Trigonal Y2Pt4PbGa from first principles

Y2Pt4PbGa was modelled from Y2Pt4InGa (P-3m1) by replacing In by Pb.

Method
We optimised the atoms and lattice with plane-wave r2SCAN in VASP, keeping the symmetry. We then ran the hybrid HSE06 (VASP) on the result. For comparison we relaxed it with PBEsol (VASP) and the machine-learned potential PET-OMat-S.

Computing times, on virtual CPUs of a shared Intel Xeon server
Method | k-points | One run
r2SCAN (VASP) | 10×10×4 | not given
r2SCAN (GPAW) | 10×10×4 | 2.3 min on 8 CPUs
PBEsol (VASP) | 10×10×4 | not given
SCAN (GPAW) | 10×10×4 | 2.4 min on 8 CPUs
OFR2 (VASP) | 10×10×4 | not given
HSE06 (VASP) | 8×8×4 | not given
M06-SX (VASP) | 8×8×4 | not given
PET-OMat-S | n/a | under 1 s on 1 CPU
One run is the wall time to compute the 8-atom cell from scratch, at fixed geometry with those k-points, plus any analysis of its bands, orbitals and charges, which differs between methods. HSE06 (VASP) takes its exact exchange from every second k-point along each axis. M06-SX (VASP) takes its exact exchange from every second k-point along each axis.

HSE06 tends to make a metal's bands too wide and its moments too large, so a GGA is often nearer to measurement. The density of states is a broadened average over interpolated bands, and can be 20% or more from the value at the Fermi level itself.

Structure
Trigonal, P-3m1 (No. 164), with a = 4.483 Å, c = 9.188 Å
Ga 1b (0, 0, 1/2)
Y 2d (1/3, 2/3, 0.258)
Pb 1a (0, 0, 0)
Pt 2d (2/3, 1/3, 0.422), 2d (2/3, 1/3, 0.105)

Properties
Property | Method and value
Formation energy (eV/atom) | r2SCAN gives −0.986, PBEsol gives −0.883, PET-OMat-S gives −0.899
Volume per atom (Å³) | r2SCAN gives 19.99, PBEsol gives 19.48, PET-OMat-S gives 20.40
Bulk modulus (GPa) | PET-OMat-S gives 112
Density of states at E_F (states/eV per atom) | r2SCAN gives 0.53, HSE06 gives 0.43, PBEsol gives 0.56

It has no band gap in r2SCAN. It has none in HSE06 or M06-SX either.

Stability
At 0 K, PET-OMat-S finds no imaginary vibration in a supercell of 32 atoms.